Computed properties of Ti4Ag4Cu4Al3Ga (P-43m)

Ti4Ag4Cu4Al3Ga was derived from ScAgCuAl (F-43m) by replacing Sc by Ti, then replacing 25% of the Al by Ga in an ordered pattern.

Method
r2SCAN: meta-GGA DFT (VASP), gave the structure
PBEsol: plane-wave DFT (Quantum ESPRESSO), relaxed for itself
PET-OMAD-S: machine-learned potential, relaxed for itself
LDA: plane-wave DFT (VASP), at the r2SCAN geometry

Computing times, on virtual CPUs of a shared Intel Xeon server
Method | k-points | One run
r2SCAN (VASP) | 5×5×5 | not given
r2SCAN (GPAW) | 5×5×5 | 9.1 min on 8 CPUs
PBEsol (Quantum ESPRESSO) | 5×5×5 | not given
LDA (VASP) | 5×5×5 | not given
TM (VASP) | 5×5×5 | not given
PET-OMAD-S | n/a | under 1 s on 1 CPU
One run is the wall time to compute the 16-atom cell from scratch, at fixed geometry with those k-points, plus any analysis of its bands, orbitals and charges, which differs between methods.

The density of states is a broadened average over interpolated bands, and can be 20% or more from the value at the Fermi level itself.

Structure
The crystal is cubic (P-43m). Its primitive cell in extended XYZ format, in Å:
16
Lattice="6.2117 0 0 0 -6.2117 0 0 0 -6.2117" pbc="T T T"
Ga 3.106 -3.106 -3.106
Al 3.106 0 0
Al 0 -3.106 0
Al 0 0 -3.106
Ti 0 0 0
Ti 0 -3.106 -3.106
Ti 3.106 0 -3.106
Ti 3.106 -3.106 0
Cu 4.668 -1.544 -1.544
Cu 4.668 -4.668 -4.668
Cu 1.544 -1.544 -4.668
Cu 1.544 -4.668 -1.544
Ag 1.548 -4.663 -4.663
Ag 1.548 -1.548 -1.548
Ag 4.663 -4.663 -1.548
Ag 4.663 -1.548 -4.663

Properties
Formation energy (eV/atom): r2SCAN gives −0.136, PBEsol gives −0.166, PET-OMAD-S gives −0.165
Volume per atom (Å³): r2SCAN gives 14.98, PBEsol gives 14.70, PET-OMAD-S gives 14.71
Bulk modulus (GPa): PET-OMAD-S gives 126
Density of states within 0.4 eV of E_F (states/eV per atom): r2SCAN gives 0.51, PBEsol gives 0.57, LDA gives 0.61

It has no band gap in r2SCAN, and the states at the Fermi level are mainly Ti d.

Stability
At 0 K, PET-OMAD-S finds no imaginary vibration at the zone centre.